Relaxed structures: LuGaO3

Films of LuGaO3 with (100) faces were cut to different thicknesses. Each has the bulk's composition, and bare surfaces. Indices refer to the conventional cell of the ordered crystal (Pnma). The in-plane lattice was held at the bulk's, and all atoms relaxed.

LuGaO3 (Pnma), relaxed in HSE06:
{"group": "Pnma", "cell": {"a": 5.498, "b": 7.504, "c": 5.187}, "sites": [["Ga", "4a", 0, 0, 0], ["Lu", "4c", 0.0703, 0.25, 0.4795], ["O", "4c", 0.042, 0.75, 0.1163], ["O", "8d", 0.1943, 0.5593, 0.6924]]}

LuGaO3 (Pnma), relaxed in PBEsol:
{"group": "Pnma", "cell": {"a": 5.501, "b": 7.49, "c": 5.167}, "sites": [["Ga", "4a", 0, 0, 0], ["Lu", "4c", 0.0725, 0.25, 0.4781], ["O", "4c", 0.0433, 0.75, 0.1199], ["O", "8d", 0.1931, 0.5605, 0.6903]]}

LuGaO3 (Pnma), relaxed in r2SCAN:
{"group": "Pnma", "cell": {"a": 5.498, "b": 7.494, "c": 5.176}, "sites": [["Ga", "4a", 0, 0, 0], ["Lu", "4c", 0.0712, 0.25, 0.4793], ["O", "4c", 0.0419, 0.75, 0.1173], ["O", "8d", 0.1938, 0.5594, 0.6912]]}

LuGaO3 (Pnma), relaxed in r2SCAN+D4:
{"group": "Pnma", "cell": {"a": 5.486, "b": 7.473, "c": 5.164}, "sites": [["Ga", "4a", 0, 0, 0], ["Lu", "4c", 0.0712, 0.25, 0.4793], ["O", "4c", 0.0417, 0.75, 0.1172], ["O", "8d", 0.1938, 0.5593, 0.6909]]}

The (100) surface of LuGaO3 (Pnma), 5.5 Å film, relaxed in HSE06:
20
Lattice="7.5038 0 0 0 5.1874 0 0 0 17.8743" pbc="T T F"
O 3.898 4.208 6.657
O 7.358 4.208 6.657
Lu 1.876 4.987 7.147
O 5.628 2.058 7.377
Lu 5.628 5.138 7.673
Ga 3.859 2.72 7.787
Ga 7.397 2.72 7.787
O 1.876 3.105 8.001
O 0.445 0.991 8.4
O 3.307 0.991 8.4
O 4.197 3.585 9.474
O 7.059 3.585 9.474
O 5.628 0.511 9.873
Ga 0.107 0.126 10.087
Ga 3.645 0.126 10.087
Lu 1.876 2.544 10.201
O 1.876 4.652 10.497
Lu 5.628 2.393 10.728
O 0.146 1.614 11.217
O 3.606 1.614 11.217

The (100) surface of LuGaO3 (Pnma), 5.5 Å film, relaxed in PBEsol:
20
Lattice="7.4897 0 0 0 5.1671 0 0 0 17.8743" pbc="T T F"
O 3.899 4.213 6.659
O 7.336 4.213 6.659
Lu 1.872 4.979 7.139
O 5.617 2.014 7.358
Lu 5.617 5.089 7.712
Ga 3.857 2.704 7.771
Ga 7.378 2.704 7.771
O 1.872 3.106 7.986
O 0.472 0.991 8.417
O 3.273 0.991 8.417
O 4.217 3.574 9.457
O 7.017 3.574 9.457
O 5.617 0.523 9.889
Ga 0.112 0.12 10.103
Ga 3.633 0.12 10.103
Lu 1.872 2.506 10.162
O 1.872 4.597 10.516
Lu 5.617 2.396 10.736
O 0.154 1.629 11.215
O 3.591 1.629 11.215

The (100) surface of LuGaO3 (Pnma), 5.5 Å film, relaxed in r2SCAN:
20
Lattice="7.4939 0 0 0 5.1762 0 0 0 17.8743" pbc="T T F"
O 3.9 4.212 6.659
O 7.341 4.212 6.659
Lu 1.873 4.989 7.142
O 5.62 2.033 7.375
Lu 5.62 5.106 7.703
Ga 3.854 2.708 7.772
Ga 7.387 2.708 7.772
O 1.873 3.101 7.975
O 0.458 0.993 8.421
O 3.289 0.993 8.421
O 4.205 3.581 9.454
O 7.036 3.581 9.454
O 5.62 0.513 9.899
Ga 0.107 0.12 10.102
Ga 3.64 0.12 10.102
Lu 1.873 2.518 10.171
O 1.873 4.621 10.499
Lu 5.62 2.401 10.733
O 0.153 1.624 11.215
O 3.594 1.624 11.215

The (100) surface of LuGaO3 (Pnma), 5.5 Å film, relaxed in r2SCAN+D4:
20
Lattice="7.4726 0 0 0 5.1639 0 0 0 17.8743" pbc="T T F"
O 3.889 4.203 6.656
O 7.32 4.203 6.656
Lu 1.868 4.982 7.135
O 5.604 2.028 7.371
Lu 5.604 5.093 7.704
Ga 3.842 2.701 7.771
Ga 7.366 2.701 7.771
O 1.868 3.096 7.973
O 0.457 0.989 8.423
O 3.279 0.989 8.423
O 4.194 3.57 9.452
O 7.015 3.57 9.452
O 5.604 0.514 9.901
Ga 0.106 0.119 10.103
Ga 3.63 0.119 10.103
Lu 1.868 2.511 10.17
O 1.868 4.609 10.504
Lu 5.604 2.4 10.739
O 0.153 1.621 11.218
O 3.584 1.621 11.218

The (100) surface of LuGaO3 (Pnma), 8.3 Å film, relaxed in HSE06:
30
Lattice="7.5038 0 0 0 5.1874 0 0 0 20.6246" pbc="T T F"
O 3.92 4.325 6.699
O 7.336 4.325 6.699
O 5.628 2.014 7.262
Lu 1.876 5.054 7.263
Ga 3.897 2.713 7.653
Ga 7.358 2.713 7.653
O 1.876 2.972 7.656
Lu 5.628 5.146 7.813
O 0.429 1.043 8.576
O 3.323 1.043 8.576
O 4.191 3.585 9.331
O 7.065 3.585 9.331
Lu 1.876 2.451 9.848
O 5.628 0.605 10.127
Ga 0 0 10.312
Ga 3.752 0 10.312
O 1.876 4.583 10.498
Lu 5.628 2.736 10.776
O 0.439 1.602 11.293
O 3.313 1.602 11.293
O 4.181 4.144 12.049
O 7.075 4.144 12.049
Lu 1.876 0.041 12.812
O 5.628 2.215 12.969
Ga 0.146 2.474 12.972
Ga 3.606 2.474 12.972
Lu 5.628 0.133 13.362
O 1.876 3.173 13.362
O 0.168 0.862 13.925
O 3.584 0.862 13.925

The (100) surface of LuGaO3 (Pnma), 8.3 Å film, relaxed in PBEsol:
30
Lattice="7.4897 0 0 0 5.1671 0 0 0 20.6246" pbc="T T F"
O 3.917 4.321 6.707
O 7.318 4.321 6.707
O 5.617 1.974 7.244
Lu 1.872 5.036 7.261
Ga 3.894 2.692 7.645
Ga 7.34 2.692 7.645
O 1.872 2.959 7.644
Lu 5.617 5.107 7.837
O 0.443 1.029 8.583
O 3.302 1.029 8.583
O 4.194 3.558 9.335
O 7.041 3.558 9.335
Lu 1.872 2.439 9.837
O 5.617 0.621 10.119
Ga 0 0 10.312
Ga 3.745 0 10.312
O 1.872 4.546 10.506
Lu 5.617 2.728 10.788
O 0.449 1.609 11.29
O 3.296 1.609 11.29
O 4.187 4.138 12.042
O 7.047 4.138 12.042
Lu 1.872 0.06 12.788
O 5.617 2.209 12.981
Ga 0.15 2.475 12.979
Ga 3.595 2.475 12.979
Lu 5.617 0.131 13.364
O 1.872 3.193 13.381
O 0.172 0.846 13.917
O 3.573 0.846 13.917

The (100) surface of LuGaO3 (Pnma), 8.3 Å film, relaxed in r2SCAN:
30
Lattice="7.4939 0 0 0 5.1762 0 0 0 20.6246" pbc="T T F"
O 3.918 4.319 6.701
O 7.323 4.319 6.701
O 5.62 1.998 7.262
Lu 1.873 5.047 7.256
Ga 3.892 2.7 7.65
Ga 7.349 2.7 7.65
O 1.873 2.966 7.651
Lu 5.62 5.125 7.823
O 0.433 1.034 8.582
O 3.314 1.034 8.582
O 4.188 3.571 9.33
O 7.053 3.571 9.33
Lu 1.873 2.446 9.847
O 5.62 0.609 10.125
Ga 0 0 10.312
Ga 3.747 0 10.312
O 1.873 4.567 10.5
Lu 5.62 2.73 10.778
O 0.441 1.605 11.294
O 3.306 1.605 11.294
O 4.18 4.142 12.043
O 7.06 4.142 12.043
Lu 1.873 0.051 12.801
O 5.62 2.21 12.974
Ga 0.145 2.476 12.975
Ga 3.602 2.476 12.975
Lu 5.62 0.129 13.369
O 1.873 3.178 13.363
O 0.171 0.857 13.924
O 3.576 0.857 13.924

The (100) surface of LuGaO3 (Pnma), 8.3 Å film, relaxed in r2SCAN+D4:
30
Lattice="7.4726 0 0 0 5.1639 0 0 0 20.6246" pbc="T T F"
O 3.907 4.31 6.702
O 7.302 4.31 6.702
O 5.604 1.992 7.261
Lu 1.868 5.038 7.254
O 1.868 2.955 7.649
Ga 3.879 2.692 7.65
Ga 7.329 2.692 7.65
Lu 5.604 5.111 7.829
O 0.432 1.029 8.586
O 3.304 1.029 8.586
O 4.175 3.56 9.33
O 7.034 3.56 9.33
Lu 1.868 2.441 9.846
O 5.604 0.608 10.124
Ga 0 0 10.312
Ga 3.736 0 10.312
O 1.868 4.556 10.5
Lu 5.604 2.723 10.778
O 0.438 1.604 11.295
O 3.298 1.604 11.295
O 4.168 4.135 12.039
O 7.041 4.135 12.039
Lu 1.868 0.053 12.796
O 5.604 2.209 12.976
Ga 0.143 2.472 12.974
Ga 3.593 2.472 12.974
Lu 5.604 0.126 13.37
O 1.868 3.172 13.364
O 0.17 0.854 13.923
O 3.566 0.854 13.923

The (100) surface of LuGaO3 (Pnma), 11.0 Å film, relaxed in HSE06:
40
Lattice="7.5038 0 0 0 5.1874 0 0 0 23.375" pbc="T T F"
O 3.908 4.314 6.703
O 7.347 4.314 6.703
O 5.628 2.013 7.233
Lu 1.876 5.035 7.296
Ga 3.897 2.703 7.667
Ga 7.359 2.703 7.667
O 1.876 2.953 7.68
Lu 5.628 5.143 7.762
O 0.43 1.037 8.588
O 3.322 1.037 8.588
O 4.194 3.553 9.346
O 7.062 3.553 9.346
Lu 1.876 2.435 9.887
O 5.628 0.621 10.017
Ga 3.795 0.011 10.277
Ga 7.461 0.011 10.277
O 1.876 4.595 10.419
Lu 5.628 2.68 10.791
O 0.438 1.58 11.369
O 3.314 1.58 11.369
O 4.19 4.174 12.006
O 7.065 4.174 12.006
Lu 1.876 0.086 12.584
O 5.628 2.001 12.956
Ga 0.043 2.605 13.098
Ga 3.709 2.605 13.098
O 1.876 3.215 13.358
Lu 5.628 5.029 13.488
O 0.442 0.959 14.029
O 3.31 0.959 14.029
O 4.182 3.63 14.787
O 7.074 3.63 14.787
Lu 1.876 2.55 15.613
Ga 0.145 0.11 15.708
Ga 3.607 0.11 15.708
O 5.628 0.359 15.695
Lu 5.628 2.441 16.079
O 1.876 4.607 16.142
O 0.156 1.72 16.672
O 3.596 1.72 16.672

The (100) surface of LuGaO3 (Pnma), 11.0 Å film, relaxed in PBEsol:
40
Lattice="7.4897 0 0 0 5.1671 0 0 0 23.375" pbc="T T F"
O 3.905 4.313 6.711
O 7.33 4.313 6.711
O 5.617 1.979 7.212
Lu 1.872 5.019 7.295
Ga 3.894 2.686 7.66
Ga 7.34 2.686 7.66
O 1.872 2.943 7.669
Lu 5.617 5.11 7.783
O 0.444 1.028 8.595
O 3.3 1.028 8.595
O 4.195 3.528 9.353
O 7.039 3.528 9.353
Lu 1.872 2.424 9.875
O 5.617 0.642 10.005
Ga 3.789 0.014 10.279
Ga 7.445 0.014 10.279
O 1.872 4.562 10.42
Lu 5.617 2.677 10.803
O 0.447 1.588 11.367
O 3.297 1.588 11.367
O 4.192 4.172 12.008
O 7.042 4.172 12.008
Lu 1.872 0.093 12.572
O 5.617 1.978 12.955
Ga 0.044 2.597 13.096
Ga 3.7 2.597 13.096
O 1.872 3.225 13.37
Lu 5.617 5.007 13.5
O 0.451 0.944 14.022
O 3.294 0.944 14.022
O 4.189 3.612 14.78
O 7.045 3.612 14.78
Lu 1.872 2.527 15.592
Ga 0.149 0.103 15.715
Ga 3.596 0.103 15.715
O 5.617 0.36 15.706
Lu 5.617 2.436 16.08
O 1.872 4.563 16.163
O 0.16 1.73 16.664
O 3.585 1.73 16.664

The (100) surface of LuGaO3 (Pnma), 11.0 Å film, relaxed in r2SCAN:
40
Lattice="7.4939 0 0 0 5.1762 0 0 0 23.375" pbc="T T F"
O 3.907 4.31 6.705
O 7.334 4.31 6.705
O 5.62 1.998 7.233
Lu 1.873 5.03 7.289
Ga 3.891 2.692 7.664
Ga 7.35 2.692 7.664
O 1.873 2.949 7.675
Lu 5.62 5.123 7.774
O 0.435 1.031 8.594
O 3.312 1.031 8.594
O 4.191 3.542 9.345
O 7.05 3.542 9.345
Lu 1.873 2.431 9.884
O 5.62 0.627 10.018
Ga 3.79 0.012 10.279
Ga 7.451 0.012 10.279
O 1.873 4.58 10.421
Lu 5.62 2.677 10.793
O 0.44 1.586 11.369
O 3.307 1.586 11.369
O 4.187 4.174 12.006
O 7.054 4.174 12.006
Lu 1.873 0.088 12.582
O 5.62 1.992 12.954
Ga 0.043 2.6 13.096
Ga 3.704 2.6 13.096
O 1.873 3.215 13.357
Lu 5.62 5.02 13.491
O 0.444 0.954 14.03
O 3.303 0.954 14.03
O 4.182 3.619 14.781
O 7.059 3.619 14.781
Lu 1.873 2.535 15.601
Ga 0.144 0.104 15.711
Ga 3.603 0.104 15.711
O 5.62 0.361 15.7
Lu 5.62 2.442 16.086
O 1.873 4.586 16.142
O 0.16 1.722 16.67
O 3.587 1.722 16.67

The (100) surface of LuGaO3 (Pnma), 11.0 Å film, relaxed in r2SCAN+D4:
40
Lattice="7.4726 0 0 0 5.1639 0 0 0 23.375" pbc="T T F"
O 3.896 4.301 6.708
O 7.313 4.301 6.708
O 5.604 1.993 7.237
Lu 1.868 5.021 7.289
Ga 3.879 2.684 7.667
Ga 7.33 2.684 7.667
O 1.868 2.94 7.675
Lu 5.604 5.11 7.782
O 0.434 1.026 8.6
O 3.303 1.026 8.6
O 4.177 3.532 9.348
O 7.032 3.532 9.348
Lu 1.868 2.427 9.887
O 5.604 0.625 10.022
Ga 3.778 0.012 10.283
Ga 7.431 0.012 10.283
O 1.868 4.57 10.426
Lu 5.604 2.671 10.794
O 0.438 1.585 11.37
O 3.298 1.585 11.37
O 4.174 4.167 12.005
O 7.035 4.167 12.005
Lu 1.868 0.089 12.581
O 5.604 1.988 12.949
Ga 0.042 2.594 13.092
Ga 3.694 2.594 13.092
O 1.868 3.207 13.353
Lu 5.604 5.009 13.488
O 0.441 0.95 14.027
O 3.295 0.95 14.027
O 4.17 3.608 14.775
O 7.039 3.608 14.775
Lu 1.868 2.528 15.592
Ga 0.142 0.102 15.708
Ga 3.594 0.102 15.708
O 5.604 0.358 15.7
Lu 5.604 2.44 16.086
O 1.868 4.575 16.138
O 0.16 1.72 16.667
O 3.577 1.72 16.667
